Relaxed structures: RuIn2

In RuIn2, a fraction x of the In atoms was replaced by Pb. Every composition used one cell of 6 atoms with 4 of these sites, and the atoms and the lattice relaxed.

RuIn2 (P4/mmm), relaxed in GAM (VASP):
{"group": "P4/mmm", "cell": {"a": 4.663, "c": 3.083}, "sites": [["In", "2f", 0, 0.5, 0], ["Ru", "1b", 0, 0, 0.5]]}

Ru2In3Pb (Fmmm), relaxed in PBEsol (our DFT code):
{"group": "Fmmm", "cell": {"a": 6.14, "b": 9.116, "c": 9.12}, "sites": [["In", "4b", 0, 0, 0.5], ["In", "8c", 0, 0.25, 0.25], ["Pb", "4a", 0, 0, 0], ["Ru", "8e", 0.25, 0.25, 0]]}

Ru2In3Pb (Fmmm), relaxed in GAM (VASP):
{"group": "Fmmm", "cell": {"a": 6.255, "b": 9.396, "c": 9.399}, "sites": [["In", "4b", 0, 0, 0.5], ["In", "8c", 0, 0.25, 0.25], ["Pb", "4a", 0, 0, 0], ["Ru", "8d", 0.25, 0, 0.25]]}

Ru2In3Pb (Fmmm), relaxed in r2SCAN+SOC (our DFT code):
{"group": "Fmmm", "cell": {"a": 6.173, "b": 9.143, "c": 9.166}, "sites": [["In", "4b", 0, 0, 0.5], ["In", "8c", 0, 0.25, 0.25], ["Pb", "4a", 0, 0, 0], ["Ru", "8e", 0.25, 0.25, 0]]}

Ru2In3Pb (Fmmm), relaxed in HSE06 (our DFT code):
{"group": "Fmmm", "cell": {"a": 6.148, "b": 9.11, "c": 9.152}, "sites": [["In", "4b", 0, 0, 0.5], ["In", "8c", 0, 0.25, 0.25], ["Pb", "4a", 0, 0, 0], ["Ru", "8e", 0.25, 0.25, 0]]}

RuInPb (Imma), unstable to distortion according to a learned potential, relaxed in PBEsol (our DFT code):
{"group": "Imma", "cell": {"a": 6.233, "b": 6.553, "c": 6.503}, "sites": [["In", "4a", 0, 0, 0], ["Pb", "4b", 0, 0, 0.5], ["Ru", "4d", 0.25, 0.25, 0.75]]}

RuInPb (Imma), unstable to distortion according to a learned potential, relaxed in GAM (VASP):
{"group": "Imma", "cell": {"a": 6.367, "b": 6.765, "c": 6.731}, "sites": [["In", "4a", 0, 0, 0], ["Pb", "4b", 0, 0, 0.5], ["Ru", "4d", 0.25, 0.25, 0.75]]}

RuInPb (Imma), unstable to distortion according to a learned potential, relaxed in r2SCAN+SOC (our DFT code):
{"group": "Imma", "cell": {"a": 6.272, "b": 6.578, "c": 6.532}, "sites": [["In", "4a", 0, 0, 0], ["Pb", "4b", 0, 0, 0.5], ["Ru", "4d", 0.25, 0.25, 0.75]]}

RuInPb (Imma), unstable to distortion according to a learned potential, relaxed in HSE06 (our DFT code):
{"group": "Imma", "cell": {"a": 6.24, "b": 6.565, "c": 6.512}, "sites": [["In", "4a", 0, 0, 0], ["Pb", "4b", 0, 0, 0.5], ["Ru", "4d", 0.25, 0.25, 0.75]]}

Ru2InPb3 (Fmmm), unstable to distortion according to a learned potential, relaxed in PBEsol (our DFT code):
{"group": "Fmmm", "cell": {"a": 6.331, "b": 9.219, "c": 9.412}, "sites": [["In", "4a", 0, 0, 0], ["Pb", "4b", 0, 0, 0.5], ["Pb", "8c", 0, 0.25, 0.25], ["Ru", "8e", 0.25, 0.25, 0]]}

Ru2InPb3 (Fmmm), unstable to distortion according to a learned potential, relaxed in GAM (VASP):
{"group": "Fmmm", "cell": {"a": 6.487, "b": 9.514, "c": 9.782}, "sites": [["In", "4a", 0, 0, 0], ["Pb", "4b", 0, 0, 0.5], ["Pb", "8c", 0, 0.25, 0.25], ["Ru", "8e", 0.25, 0.25, 0]]}

Ru2InPb3 (Fmmm), unstable to distortion according to a learned potential, relaxed in r2SCAN+SOC (our DFT code):
{"group": "Fmmm", "cell": {"a": 6.388, "b": 9.256, "c": 9.443}, "sites": [["In", "4a", 0, 0, 0], ["Pb", "4b", 0, 0, 0.5], ["Pb", "8c", 0, 0.25, 0.25], ["Ru", "8e", 0.25, 0.25, 0]]}

Ru2InPb3 (Fmmm), unstable to distortion according to a learned potential, relaxed in HSE06 (our DFT code):
{"group": "Fmmm", "cell": {"a": 6.334, "b": 9.306, "c": 9.335}, "sites": [["In", "4a", 0, 0, 0], ["Pb", "4b", 0, 0, 0.5], ["Pb", "8c", 0, 0.25, 0.25], ["Ru", "8e", 0.25, 0.25, 0]]}

RuPb2 (P4/mmm), relaxed in r2SCAN (our DFT code):
{"group": "P4/mmm", "cell": {"a": 4.743, "c": 3.225}, "sites": [["Pb", "2f", 0, 0.5, 0], ["Ru", "1b", 0, 0, 0.5]]}

RuPb2 (P4/mmm), relaxed in PBEsol (our DFT code):
{"group": "P4/mmm", "cell": {"a": 4.714, "c": 3.196}, "sites": [["Pb", "2f", 0, 0.5, 0], ["Ru", "1b", 0, 0, 0.5]]}

RuPb2 (P4/mmm), relaxed in GAM (VASP):
{"group": "P4/mmm", "cell": {"a": 4.891, "c": 3.282}, "sites": [["Pb", "2f", 0, 0.5, 0], ["Ru", "1b", 0, 0, 0.5]]}

RuPb2 (P4/mmm), relaxed in r2SCAN+SOC (our DFT code):
{"group": "P4/mmm", "cell": {"a": 4.716, "c": 3.246}, "sites": [["Pb", "2f", 0, 0.5, 0], ["Ru", "1b", 0, 0, 0.5]]}

RuPb2 (P4/mmm), relaxed in HSE06 (our DFT code):
{"group": "P4/mmm", "cell": {"a": 4.716, "c": 3.187}, "sites": [["Pb", "2f", 0, 0.5, 0], ["Ru", "1b", 0, 0, 0.5]]}
